RuCo4Si10 (R-3m)

The starting structure is that of CoSi2 (Fm-3m), with 1/5 of the Co replaced by Ru in one ordered arrangement.

VASP relaxed the cell in PBE, with PBE PAW potentials (Si, Co, Ru_pv), a 450 eV cutoff, Gaussian smearing of 0.1 eV. A copy was also relaxed with the machine-learned potential PET-OMat-S.

Computing times, on virtual CPUs of a shared server
Method | k-points | One run
PBE (VASP) | 10×10×10 | 2.5 min on 16 CPUs
LAK (VASP) | 10×10×10 | 15 min on 16 CPUs
PET-OMat-S | n/a | under 1 s on 1 CPU
One run is the wall time to compute the 15-atom cell from scratch, at fixed geometry with those k-points, plus any analysis of its bands, orbitals and charges, which differs between methods.

A machine-learned potential finds that this structure, once disturbed, distorts and gains at least 10 meV per atom. The density of states is a broadened average over interpolated bands, and can be 20% or more from the value at the Fermi level itself. The properties listed below are for a state with no moment on Co.

The crystal is trigonal (R-3m). Its primitive cell in fractional coordinates:
a, b, c = 3.784, 3.784, 16.199 Å; α, β, γ = 96.71°, 96.71°, 60°
Si 0.7532 0.7532 0.2595
Si 0.4515 0.4515 0.3546
Si 0.3564 0.3564 0.0691
Si 0.053 0.053 0.1591
Si 0.947 0.947 0.8409
Si 0.6436 0.6436 0.9309
Si 0.5485 0.5485 0.6454
Si 0.2468 0.2468 0.7405
Si 0.1506 0.1506 0.4518
Si 0.8494 0.8494 0.5482
Co 0.8012 0.8012 0.4037
Co 0.4033 0.4033 0.2099
Co 0.5967 0.5967 0.7901
Co 0.1988 0.1988 0.5963
Ru 0 0 0

Property | PBE | PET-OMat-S
Formation energy (eV/atom) | −0.427 | −0.408
Volume per atom (Å³) | 13.27 | 13.30
Bulk modulus (GPa) | n/a | 162
Density of states within 0.4 eV of E_F (states/eV per atom) | 0.37 | n/a

It has no band gap in PBE. The tight-binding model GFN1-xTB disagrees on the volume per atom, giving 14.26 Å³.

At 0 K, PET-OMat-S finds it unstable, with imaginary vibration in a supercell of 60 atoms (down to 140i cm⁻¹).